Tetragonal CuCd2GaSe4 from first principles

This crystal was built from CuHg2GaS4 (I-4) by replacing Hg by Cd, then replacing S by Se.

Method
Structure relaxed by HSE06 in our DFT code. Also run on that structure: SCAN (VASP). Relaxed separately: r2SCAN (our DFT code) and the machine-learned potential PET-MAD-S 1.6.

Computing times, on virtual CPUs of a shared AMD EPYC server
Method | k-points | One run
HSE06 (our DFT code) | 4×4×4 | 2 min on 2 CPUs
r2SCAN (our DFT code) | 7×7×7 | 2.8 min on 1 CPU
SCAN (VASP) | 7×7×7 | not given
OFR2 (VASP) | 7×7×7 | not given
HSE12s (our DFT code) | 3×3×3 | 1.7 min on 1 CPU
PET-MAD-S 1.6 | n/a | under 1 s on 1 CPU
One run is the wall time to compute the 8-atom cell from scratch, at fixed geometry with those k-points, plus any analysis of its bands, orbitals and charges, which differs between methods. Semilocal runs correct the energies, forces and stresses of HSE06 (our DFT code) and HSE12s (our DFT code) for a coarse k-mesh, and a single run's time leaves them out.

Properties
Property | Method and value
Band gap (eV) | HSE06 gives 1.23, r2SCAN gives 0.50, SCAN gives 0.37
Formation energy (eV/atom) | HSE06 gives −0.692, r2SCAN gives −0.659, PET-MAD-S 1.6 gives −0.664
Volume per atom (Å³) | HSE06 gives 25.36, r2SCAN gives 25.09, PET-MAD-S 1.6 gives 25.09
Bulk modulus (GPa) | PET-MAD-S 1.6 gives 56
Harmonic-mean electron mass (m_e) | r2SCAN gives 0.067
Harmonic-mean hole mass (m_e) | r2SCAN gives 0.21
Shear modulus (GPa) | PET-MAD-S 1.6 gives 20
Debye temperature from elasticity (K) | PET-MAD-S 1.6 gives 219

In HSE06 the gap is direct.

Experiment
A sample of this composition has been made, with a cell that fits F-43m (quoted by Piskach et al., 2008).

Stability
At 0 K, HSE06 finds no imaginary vibration at the zone centre.

Structure
The crystal is tetragonal (I-4). Its primitive cell in fractional coordinates:
a, b, c = 7.167, 7.167, 7.167 Å; α, β, γ = 131.38°, 131.38°, 71.2°
Se 0.6571 0.1276 0.0346
Se 0.8724 0.9071 0.5295
Se 0.0929 0.6225 0.9654
Se 0.3775 0.3429 0.4705
Cu 0 0 0
Ga 0.75 0.25 0.5
Cd 0.5 0.5 0
Cd 0.25 0.75 0.5

Cd has 4 Se at 2.65 to 2.67 Å; Ga has 4 Se at 2.43 Å; Cu has 4 Se at 2.45 Å.